Relaxed structures from a DFT study of Y on Sn's site in SnO (P4/nmm)

They can include metastable forms and reference structures, such as a clean host or a free molecule. Learned potentials proposed many of the starting structures, and made any amorphous part.

A periodic cell (O24Sn23Y, charge +1), relaxed in r2SCAN+rVV10:
48
Lattice="7.5891 -3.7946 4.7668 3.7946 7.5891 -4.7668 -3.7946 7.5891 4.7668" pbc="T T T"
Sn 2.868 2.847 -1.177
Sn 2.912 6.72 -1.103
Sn 6.576 6.713 -1.087
Sn 2.895 10.375 -1.094
O 2.886 4.795 -0.08
O 6.61 4.793 -0.055
O 0.992 6.676 -0.079
O 0.961 10.4 -0.062
O 4.751 2.844 -0.018
O 0.986 2.89 0.016
O 8.518 2.866 0.01
O 10.406 4.771 0.021
O 0.948 14.194 0.018
O 4.739 6.674 0.128
O 2.865 8.549 0.125
O 6.618 8.541 0.138
O 4.739 10.418 0.12
Sn 4.778 0.944 1.132
Y 0.958 0.954 1.105
Sn 0.982 4.796 1.098
Sn 8.499 4.774 1.124
Sn 0.95 12.29 1.112
Sn 4.738 4.725 1.151
Sn 0.913 8.531 1.158
Sn 4.739 8.547 1.32
Sn 6.65 -0.924 3.599
Sn 6.634 2.849 3.555
Sn -0.933 6.63 3.596
Sn 2.854 6.635 3.591
Sn 6.607 6.619 3.597
Sn 2.846 10.431 3.589
Sn 6.616 10.428 3.629
Sn 2.783 2.777 3.679
O 4.709 -0.903 4.698
O 6.67 0.976 4.744
O 4.706 2.807 4.7
O -0.929 4.698 4.718
O 2.822 4.691 4.707
O 6.613 4.716 4.747
O 0.964 6.631 4.743
O 4.722 6.621 4.787
O -0.913 8.53 4.771
O 2.862 8.538 4.755
O 6.627 8.515 4.756
Sn 4.778 0.956 5.915
Sn 4.723 4.713 5.89
Sn 0.953 4.763 5.918
Sn 4.739 8.536 5.915

A periodic cell (O24Sn23Y, charge -1), relaxed in r2SCAN+rVV10:
48
Lattice="7.5891 -3.7946 4.7668 3.7946 7.5891 -4.7668 -3.7946 7.5891 4.7668" pbc="T T T"
Sn 6.562 6.69 -1.151
Sn 2.92 10.382 -1.157
Sn 2.867 2.891 -1.148
Sn 2.908 6.704 -1.142
O 8.532 2.845 0.037
O 0.958 2.91 0.002
O 4.751 2.854 0.032
O 10.398 4.746 -0.01
O 2.878 4.771 0.024
O 6.63 4.76 0.024
O 0.97 6.679 -0.024
O 0.961 10.412 -0.043
O 2.886 12.308 0.022
O 0.948 14.156 -0.01
O 4.743 6.644 0.112
O 6.646 8.531 0.08
O 2.858 8.55 0.092
O 4.762 10.439 0.101
Y 0.956 0.943 1.044
Sn 4.753 0.949 1.162
Sn 4.743 4.735 1.224
Sn 0.957 4.792 1.15
Sn 8.517 4.77 1.156
Sn 0.938 8.547 1.17
Sn 0.972 12.283 1.155
Sn 4.757 8.543 1.257
Sn 6.617 -0.922 3.596
Sn 2.787 2.783 3.616
Sn 6.616 2.858 3.607
Sn -0.919 6.592 3.602
Sn 2.855 6.628 3.635
Sn 6.606 6.635 3.624
Sn 2.841 10.446 3.641
Sn 6.604 10.394 3.614
O 4.727 -0.922 4.737
O -0.9 8.531 4.737
O 6.637 0.974 4.763
O 4.721 2.831 4.768
O 2.849 4.726 4.757
O 6.622 4.742 4.784
O 0.97 6.631 4.783
O 4.728 6.636 4.82
O 2.857 8.544 4.789
O 6.614 8.514 4.805
Sn 4.711 4.718 5.939
Sn 4.762 0.933 5.953
Sn 0.961 4.756 5.977
Sn 4.746 8.552 5.972

A periodic cell (O24Sn23Y, atomic moments summing to 0.5 μB), relaxed in r2SCAN+rVV10:
48
Lattice="7.5891 -3.7946 4.7668 3.7946 7.5891 -4.7668 -3.7946 7.5891 4.7668" pbc="T T T"
Sn 2.865 2.865 -1.162
Sn 2.917 6.717 -1.135
Sn 6.562 6.71 -1.134
Sn 2.913 10.376 -1.138
O 0.982 6.679 -0.061
O 0.957 10.405 -0.061
O 4.753 2.845 -0.003
O 0.972 2.903 0.005
O 8.523 2.857 0.018
O 2.884 4.781 -0.037
O 6.616 4.778 -0.027
O 10.396 4.762 0
O 0.942 14.173 -0.002
O 4.739 6.654 0.113
O 6.635 8.538 0.099
O 2.857 8.552 0.1
O 4.75 10.438 0.101
Y 0.954 0.948 1.076
Sn 4.769 0.945 1.137
Sn 0.973 4.796 1.112
Sn 8.504 4.776 1.125
Sn 0.925 8.539 1.149
Sn 0.957 12.287 1.119
Sn 4.741 4.729 1.176
Sn 4.748 8.547 1.255
Sn 6.632 -0.924 3.599
Sn 2.779 2.778 3.631
Sn 6.626 2.852 3.577
Sn -0.931 6.611 3.603
Sn 2.857 6.626 3.608
Sn 6.608 6.627 3.604
Sn 2.846 10.442 3.609
Sn 6.611 10.417 3.619
O 4.715 -0.906 4.71
O 6.655 0.975 4.748
O 4.714 2.815 4.723
O 2.836 4.708 4.727
O -0.92 4.708 4.75
O 6.613 4.727 4.755
O 0.97 6.63 4.754
O 4.727 6.627 4.796
O -0.903 8.528 4.753
O 2.862 8.54 4.76
O 6.615 8.516 4.767
Sn 4.767 0.948 5.926
Sn 4.716 4.712 5.901
Sn 0.959 4.76 5.94
Sn 4.742 8.543 5.935

A periodic cell (O50Sn49Y, charge +1), relaxed in r2SCAN+rVV10:
100
Lattice="0 -11.3837 4.7668 -7.5891 3.7946 9.5336 -11.3837 3.7946 -4.7668" pbc="T T T"
Sn -12.327 -0.938 -1.17
Sn -8.525 -0.943 -1.169
Sn -12.277 2.908 -1.067
Sn -8.585 2.92 -1.064
O -10.426 -4.713 0.037
O -12.327 -2.832 -0.001
O -8.529 -2.836 0
O -4.752 -2.831 0.036
O -10.425 -0.938 -0.022
O -6.655 -0.935 0.03
O -2.862 -0.941 0.009
O -12.304 0.998 -0.032
O -8.548 1 -0.04
O -4.763 0.974 -0.004
O -14.202 2.866 -0.038
O -10.428 2.873 0.14
Y -10.43 -6.637 1.118
Sn -10.428 -2.806 1.148
Sn -6.653 0.976 1.143
Sn -6.598 -6.637 1.163
Sn -6.649 -2.838 1.173
Sn -2.845 -2.836 1.167
Sn -10.426 0.929 1.173
Sn -14.214 0.964 1.152
Sn -2.885 0.96 1.157
Sn -14.268 4.737 1.18
Sn -4.734 -8.515 3.602
Sn -0.955 -8.526 3.63
Sn -4.723 -4.728 3.615
Sn -4.76 -0.951 3.614
Sn -12.329 -0.942 3.612
Sn -8.541 -0.943 3.61
Sn -16.112 2.831 3.631
Sn -12.328 2.85 3.648
Sn -8.536 2.857 3.642
Sn -12.277 -4.807 3.706
Sn -8.589 -4.795 3.706
O -6.667 -8.494 4.733
O -14.196 -4.776 4.735
O -6.663 -4.753 4.729
O -12.31 -2.889 4.732
O -8.563 -2.884 4.74
O -0.975 -10.428 4.814
O -2.846 -8.527 4.774
O -4.715 -6.617 4.772
O -2.818 -4.724 4.784
O -4.739 -2.84 4.79
O -14.204 -0.964 4.793
O -6.661 -0.963 4.784
O -10.436 -0.942 4.767
O -16.109 0.937 4.79
O -4.763 0.938 4.767
O -12.329 0.952 4.785
O -8.538 0.952 4.777
O -14.223 2.847 4.8
O -10.43 2.848 4.798
O -6.639 2.847 4.786
O -16.118 4.733 4.775
O -12.333 4.738 4.812
O -18.019 6.615 4.812
O -12.319 -6.646 4.921
O -8.547 -6.628 4.92
O -10.436 -4.766 4.911
Sn -6.598 -6.625 5.949
Sn -2.827 -6.629 5.928
Sn -14.213 -2.866 5.913
Sn -6.649 -2.853 5.917
Sn -10.437 -2.817 5.947
Sn -14.217 0.943 5.948
Sn -10.432 0.95 5.937
Sn -6.65 0.944 5.935
Sn -18.018 4.708 5.924
Sn -14.23 4.744 5.942
Sn -10.431 -6.638 6.103
Sn -4.753 -8.544 8.378
Sn -16.107 -4.753 8.408
Sn -12.319 -4.755 8.408
Sn -8.532 -4.753 8.41
Sn -4.724 -4.749 8.401
Sn -8.539 -0.953 8.397
Sn -16.104 -0.938 8.402
Sn -12.327 -0.934 8.4
Sn -12.346 2.849 8.395
Sn -8.549 2.837 8.41
O -4.724 -6.657 9.547
O -6.623 -4.749 9.547
O -12.319 -2.845 9.535
O -6.632 -0.962 9.538
O -8.531 -6.638 9.574
O -14.215 -4.747 9.553
O -10.43 -4.749 9.564
O -8.535 -2.852 9.552
O -16.091 -2.844 9.583
O -14.217 -0.942 9.555
O -10.436 -0.937 9.56
O -8.539 0.945 9.55
Sn -10.43 -6.64 10.724
Sn -6.626 -6.645 10.713
Sn -6.63 -2.854 10.7
Sn -10.427 -2.845 10.7

A periodic cell (O24Sn23Y, charge +1), relaxed in HSE06:
48
Lattice="7.5891 -3.7946 4.7668 3.7946 7.5891 -4.7668 -3.7946 7.5891 4.7668" pbc="T T T"
Sn 2.868 2.847 -1.16
Sn 2.913 6.718 -1.088
Sn 6.576 6.714 -1.073
Sn 2.894 10.375 -1.077
O 2.886 4.798 -0.082
O 6.609 4.8 -0.056
O 0.997 6.676 -0.083
O 0.962 10.401 -0.065
O 4.751 2.845 -0.018
O 0.986 2.892 0.026
O 8.518 2.87 0.012
O 10.405 4.772 0.03
O 0.947 14.19 0.027
O 4.738 6.673 0.126
O 2.865 8.549 0.12
O 6.618 8.542 0.135
O 4.74 10.421 0.118
Sn 4.784 0.945 1.121
Y 0.961 0.953 1.065
Sn 4.737 4.726 1.135
Sn 0.982 4.799 1.089
Sn 8.497 4.775 1.113
Sn 0.914 8.531 1.137
Sn 0.949 12.288 1.105
Sn 4.738 8.547 1.298
Sn 6.647 -0.923 3.614
Sn 6.633 2.847 3.568
Sn -0.932 6.628 3.614
Sn 2.852 6.632 3.606
Sn 6.605 6.618 3.612
Sn 2.846 10.434 3.607
Sn 6.617 10.426 3.646
Sn 2.782 2.777 3.689
O 4.704 -0.899 4.697
O 6.672 0.977 4.745
O 4.699 2.805 4.696
O -0.928 4.692 4.72
O 2.822 4.686 4.704
O 6.611 4.714 4.746
O 0.966 6.631 4.744
O 4.719 6.619 4.788
O -0.908 8.528 4.779
O 2.864 8.538 4.751
O 6.626 8.512 4.758
Sn 4.778 0.959 5.9
Sn 4.723 4.713 5.876
Sn 0.955 4.763 5.904
Sn 4.737 8.536 5.899

A periodic cell (O24Sn23Y, net moment 1 μB), relaxed in HSE06:
48
Lattice="7.5891 -3.7946 4.7668 3.7946 7.5891 -4.7668 -3.7946 7.5891 4.7668" pbc="T T T"
Sn 2.865 2.866 -1.15
Sn 2.911 6.709 -1.121
Sn 6.57 6.706 -1.121
Sn 2.909 10.382 -1.124
O 0.981 6.677 -0.058
O 0.954 10.408 -0.06
O 4.753 2.847 -0.002
O 0.971 2.903 0.011
O 8.523 2.857 0.019
O 2.883 4.779 -0.033
O 6.622 4.777 -0.027
O 10.394 4.762 0.005
O 0.942 14.171 0.005
O 4.74 6.658 0.101
O 6.631 8.539 0.09
O 2.86 8.552 0.089
O 4.751 10.436 0.092
Y 0.954 0.948 1.032
Sn 4.771 0.946 1.125
Sn 0.972 4.796 1.103
Sn 8.502 4.777 1.118
Sn 0.928 8.539 1.132
Sn 0.958 12.284 1.111
Sn 4.743 4.734 1.157
Sn 4.748 8.548 1.247
Sn 6.631 -0.922 3.611
Sn 2.786 2.785 3.643
Sn 6.624 2.851 3.591
Sn -0.929 6.611 3.616
Sn 2.855 6.625 3.622
Sn 6.606 6.625 3.619
Sn 2.845 10.441 3.623
Sn 6.61 10.413 3.633
O 4.718 -0.905 4.715
O 6.655 0.976 4.75
O 4.715 2.818 4.727
O 2.839 4.711 4.731
O -0.92 4.71 4.754
O 6.613 4.726 4.755
O 0.969 6.629 4.757
O 4.724 6.625 4.797
O -0.901 8.528 4.761
O 2.859 8.539 4.761
O 6.614 8.513 4.769
Sn 4.763 0.95 5.909
Sn 4.718 4.713 5.891
Sn 0.958 4.757 5.924
Sn 4.739 8.54 5.918

A periodic cell (O24Sn23Y, charge -1), relaxed in HSE06:
48
Lattice="7.5891 -3.7946 4.7668 3.7946 7.5891 -4.7668 -3.7946 7.5891 4.7668" pbc="T T T"
Sn 2.866 2.89 -1.134
Sn 2.906 6.698 -1.126
Sn 6.565 6.692 -1.14
Sn 2.92 10.386 -1.145
O 8.532 2.844 0.04
O 0.959 2.911 0.006
O 4.753 2.854 0.032
O 10.395 4.747 -0.008
O 2.881 4.764 0.033
O 6.64 4.755 0.027
O 0.967 6.676 -0.018
O 0.956 10.416 -0.038
O 2.887 12.313 0.031
O 0.944 14.155 -0.005
O 4.746 6.645 0.103
O 2.859 8.55 0.083
O 6.646 8.531 0.072
O 4.763 10.44 0.092
Y 0.955 0.943 0.995
Sn 0.959 4.789 1.138
Sn 8.521 4.772 1.147
Sn 0.94 8.547 1.15
Sn 0.971 12.287 1.142
Sn 4.75 0.949 1.151
Sn 4.749 4.739 1.205
Sn 4.758 8.544 1.236
Sn 6.617 -0.923 3.61
Sn 2.79 2.785 3.629
Sn 6.613 2.857 3.623
Sn -0.922 6.592 3.621
Sn 6.604 6.634 3.641
Sn 6.604 10.395 3.63
Sn 2.853 6.625 3.652
Sn 2.842 10.446 3.656
O 4.734 -0.921 4.741
O -0.897 8.532 4.744
O 6.638 0.973 4.763
O 4.726 2.833 4.773
O 2.852 4.731 4.763
O 6.619 4.741 4.783
O 0.968 6.63 4.787
O 4.725 6.634 4.82
O 2.85 8.543 4.79
O 6.609 8.514 4.806
Sn 4.757 0.934 5.936
Sn 4.709 4.717 5.928
Sn 0.962 4.752 5.96
Sn 4.741 8.549 5.956

A periodic cell (O24Sn23Y, charge +1), relaxed in DD-RSH-CAM:
48
Lattice="7.5891 -3.7946 4.7668 3.7946 7.5891 -4.7668 -3.7946 7.5891 4.7668" pbc="T T T"
Sn 2.871 2.85 -1.14
Sn 2.909 6.714 -1.072
Sn 6.579 6.712 -1.059
Sn 2.891 10.377 -1.062
O 2.887 4.8 -0.074
O 6.611 4.802 -0.053
O 0.999 6.675 -0.077
O 0.964 10.402 -0.061
O 4.753 2.847 -0.015
O 0.986 2.896 0.024
O 8.517 2.869 0.011
O 10.402 4.772 0.031
O 0.948 14.187 0.028
O 4.738 6.673 0.117
O 2.865 8.548 0.112
O 6.619 8.543 0.126
O 4.74 10.422 0.11
Y 0.962 0.954 1.046
Sn 4.784 0.946 1.105
Sn 4.74 4.731 1.118
Sn 0.979 4.797 1.074
Sn 8.498 4.773 1.099
Sn 0.917 8.531 1.12
Sn 0.949 12.289 1.091
Sn 4.739 8.547 1.273
Sn 6.642 -0.922 3.633
Sn 6.633 2.848 3.587
Sn -0.929 6.625 3.633
Sn 2.85 6.63 3.623
Sn 6.607 6.618 3.629
Sn 2.845 10.435 3.625
Sn 2.784 2.781 3.702
Sn 6.616 10.424 3.665
O 4.701 -0.898 4.703
O 6.67 0.978 4.745
O 4.697 2.806 4.698
O -0.928 4.689 4.724
O 2.822 4.684 4.707
O 6.612 4.714 4.747
O 0.967 6.629 4.747
O 4.719 6.618 4.784
O -0.904 8.529 4.779
O 2.862 8.537 4.751
O 6.626 8.511 4.76
Sn 4.773 0.962 5.882
Sn 4.725 4.715 5.859
Sn 0.957 4.758 5.886
Sn 4.735 8.533 5.881

A periodic cell (O24Sn23Y, net moment 1 μB), relaxed in DD-RSH-CAM:
48
Lattice="7.5891 -3.7946 4.7668 3.7946 7.5891 -4.7668 -3.7946 7.5891 4.7668" pbc="T T T"
Sn 2.867 2.867 -1.13
Sn 2.907 6.705 -1.105
Sn 6.576 6.704 -1.106
Sn 2.905 10.385 -1.108
O 0.982 6.675 -0.053
O 0.954 10.409 -0.054
O 4.755 2.849 0
O 0.971 2.907 0.011
O 8.522 2.855 0.019
O 2.883 4.779 -0.029
O 6.624 4.777 -0.025
O 10.39 4.761 0.007
O 0.942 14.168 0.007
O 4.742 6.658 0.092
O 6.632 8.541 0.081
O 2.859 8.551 0.08
O 4.751 10.437 0.083
Y 0.954 0.949 1.014
Sn 4.772 0.946 1.11
Sn 4.745 4.738 1.138
Sn 0.97 4.794 1.088
Sn 8.502 4.774 1.103
Sn 0.931 8.538 1.114
Sn 0.957 12.286 1.097
Sn 4.748 8.548 1.22
Sn 6.627 -0.921 3.63
Sn 6.624 2.852 3.609
Sn -0.928 6.61 3.635
Sn 2.852 6.624 3.639
Sn 6.608 6.624 3.637
Sn 2.845 10.44 3.642
Sn 2.789 2.789 3.657
Sn 6.609 10.412 3.652
O 4.717 -0.904 4.722
O 4.714 2.821 4.729
O 2.839 4.71 4.733
O 6.653 0.977 4.75
O -0.92 4.709 4.756
O 6.613 4.726 4.756
O 0.97 6.628 4.76
O 4.723 6.624 4.792
O -0.897 8.529 4.764
O 2.857 8.538 4.761
O 6.613 8.512 4.77
Sn 4.761 0.953 5.891
Sn 4.718 4.715 5.875
Sn 0.959 4.754 5.905
Sn 4.737 8.537 5.899

A periodic cell (O24Sn23Y, charge -1), relaxed in DD-RSH-CAM:
48
Lattice="7.5891 -3.7946 4.7668 3.7946 7.5891 -4.7668 -3.7946 7.5891 4.7668" pbc="T T T"
Sn 2.868 2.89 -1.115
Sn 2.903 6.693 -1.111
Sn 6.571 6.691 -1.125
Sn 2.916 10.389 -1.129
O 8.531 2.841 0.04
O 0.959 2.916 0.005
O 4.755 2.854 0.033
O 10.39 4.746 -0.008
O 2.882 4.762 0.036
O 6.643 4.753 0.027
O 0.966 6.675 -0.013
O 0.955 10.418 -0.032
O 2.886 12.314 0.033
O 0.944 14.152 -0.003
O 4.747 6.645 0.094
O 2.858 8.549 0.075
O 6.647 8.532 0.066
O 4.763 10.44 0.085
Y 0.954 0.944 0.975
Sn 4.75 0.949 1.136
Sn 0.958 4.788 1.123
Sn 8.521 4.77 1.132
Sn 0.942 8.546 1.13
Sn 0.971 12.289 1.128
Sn 4.752 4.742 1.183
Sn 4.759 8.545 1.21
Sn 6.614 -0.923 3.63
Sn 2.793 2.789 3.644
Sn 6.613 2.857 3.643
Sn -0.922 6.592 3.64
Sn 6.604 10.394 3.649
Sn 2.851 6.623 3.669
Sn 6.607 6.634 3.659
Sn 2.843 10.444 3.675
O 4.735 -0.919 4.749
O -0.893 8.533 4.749
O 6.636 0.974 4.765
O 4.727 2.836 4.776
O 2.851 4.732 4.766
O 6.619 4.742 4.783
O 0.969 6.63 4.788
O 4.725 6.633 4.815
O 2.848 8.542 4.792
O 6.608 8.513 4.806
Sn 4.756 0.938 5.918
Sn 4.709 4.719 5.911
Sn 0.961 4.75 5.941
Sn 4.74 8.546 5.936
